Crystal record: Nb2Ta4Mo3 (P-3m1)

Nb2Ta4Mo3 was built from Nb2W4Mo3 (P-3m1) by replacing W by Ta.

Structure relaxed by r2SCAN in the program VASP. Also run on that structure: the hybrid HSE06 (VASP). Relaxed separately: PBEsol (VASP) and the machine-learned potential SevenNet-0.

Computing times, on virtual CPUs of a shared AMD EPYC server
Method | k-points | One run
r2SCAN (VASP) | 8×8×4 | not given
r2SCAN (GPAW) | 8×8×4 | 13 min on 8 CPUs
PBEsol (VASP) | 8×8×4 | not given
r2SCAN+rVV10 (VASP) | 8×8×4 | not given
MS-B86bl (VASP) | 8×8×4 | not given
HSE06 (VASP) | 8×8×4 | not given
SevenNet-0 | n/a | under 1 s on 1 CPU
One run is the wall time to compute the 9-atom cell from scratch, at fixed geometry with those k-points, plus any analysis of its bands, orbitals and charges, which differs between methods. HSE06 (VASP) takes its exact exchange from every second k-point along each axis.

HSE06 tends to make a metal's bands too wide and its moments too large, so a GGA is often nearer to measurement. The density of states is a broadened average over interpolated bands, and can be 20% or more from the value at the Fermi level itself.

The crystal is trigonal, P-3m1 (No. 164), with a = 4.620 Å, c = 8.322 Å. Its sites are Nb 2d (1/3, 2/3, 0.228); Mo 1a (0, 0, 0), 2d (2/3, 1/3, 0.450); Ta 2c (0, 0, 0.331), 2d (2/3, 1/3, 0.112).

Property | Method and value
Formation energy (eV/atom) | r2SCAN gives −0.091, PBEsol gives −0.096, SevenNet-0 gives −0.189
Volume per atom (Å³) | r2SCAN gives 17.09, PBEsol gives 16.69, SevenNet-0 gives 17.36
Bulk modulus (GPa) | SevenNet-0 gives 216
Density of states at E_F (states/eV per atom) | r2SCAN gives 0.88, HSE06 gives 0.70, PBEsol gives 0.87

It has no band gap in r2SCAN, and the states at the Fermi level are mainly Ta d, Mo d and Nb d. It has none in HSE06 either.

At 0 K, SevenNet-0 finds no imaginary vibration in a supercell of 72 atoms.